Relaxed structures: CdCu3O4

Biaxial strain was applied to CdCu3O4 in the (001) plane. Positive strain is tensile. The atoms and the rest of the lattice relaxed, so that the only stress is the imposed one.

CdCu3O4 (Pm), relaxed in PBEsol:
{"group": "Pm", "cell": {"a": 5.179, "b": 3.305, "c": 5.563, "beta": 97.75}, "sites": [["Cd", "1b", 0.5043, 0.5, 0.874], ["Cu", "1a", 0.531, 0, 0.3848], ["Cu", "1a", 0.9717, 0, 0.6231], ["Cu", "1b", 0.0062, 0.5, 0.161], ["O", "1a", 0.3447, 0, 0.6479], ["O", "1a", 0.8567, 0, 0.2747], ["O", "1b", 0.3805, 0.5, 0.2315], ["O", "1b", 0.9262, 0.5, 0.8029]]}

CdCu3O4 (Pm), +1.2% biaxial strain in the (001) plane, relaxed in PBEsol:
{"group": "Pm", "cell": {"a": 5.241, "b": 3.345, "c": 5.464, "beta": 97.79}, "sites": [["Cd", "1b", 0.5075, 0.5, 0.8721], ["Cu", "1a", 0.5296, 0, 0.3824], ["Cu", "1a", 0.9738, 0, 0.6242], ["Cu", "1b", 0.0086, 0.5, 0.1634], ["O", "1a", 0.3436, 0, 0.6505], ["O", "1a", 0.8537, 0, 0.2711], ["O", "1b", 0.3802, 0.5, 0.2357], ["O", "1b", 0.9242, 0.5, 0.8005]]}

CdCu3O4 (Pm), +2.4% biaxial strain in the (001) plane, relaxed in PBEsol:
{"group": "Pm", "cell": {"a": 5.304, "b": 3.385, "c": 5.366, "beta": 97.86}, "sites": [["Cd", "1b", 0.5109, 0.5, 0.87], ["Cu", "1a", 0.5274, 0, 0.3794], ["Cu", "1a", 0.9765, 0, 0.6252], ["Cu", "1b", 0.0108, 0.5, 0.1656], ["O", "1a", 0.3428, 0, 0.6537], ["O", "1a", 0.8503, 0, 0.2677], ["O", "1b", 0.3801, 0.5, 0.2401], ["O", "1b", 0.9225, 0.5, 0.7982]]}

CdCu3O4 (Pm), +3.6% biaxial strain in the (001) plane, relaxed in PBEsol:
{"group": "Pm", "cell": {"a": 5.269, "b": 3.425, "c": 5.365, "beta": 98.1}, "sites": [["Cd", "1b", 0.868, 0.5, 0.5149], ["Cu", "1a", 0.3759, 0, 0.524], ["Cu", "1a", 0.6263, 0, 0.9799], ["Cu", "1b", 0.1678, 0.5, 0.0127], ["O", "1a", 0.2646, 0, 0.8461], ["O", "1a", 0.6573, 0, 0.3424], ["O", "1b", 0.2446, 0.5, 0.38], ["O", "1b", 0.7955, 0.5, 0.9213]]}

CdCu3O4 (Pm), +3.6% biaxial strain in the (001) plane, other dimensions held, relaxed in PBEsol:
{"group": "Pm", "cell": {"a": 5.366, "b": 3.425, "c": 5.565, "beta": 98.09}, "sites": [["Cd", "1b", 0.5039, 0.5, 0.8643], ["Cu", "1a", 0.5265, 0, 0.3749], ["Cu", "1a", 0.9779, 0, 0.6305], ["Cu", "1b", 0.0097, 0.5, 0.1654], ["O", "1a", 0.3452, 0, 0.6456], ["O", "1a", 0.8561, 0, 0.2834], ["O", "1b", 0.3806, 0.5, 0.2291], ["O", "1b", 0.9214, 0.5, 0.8068]]}
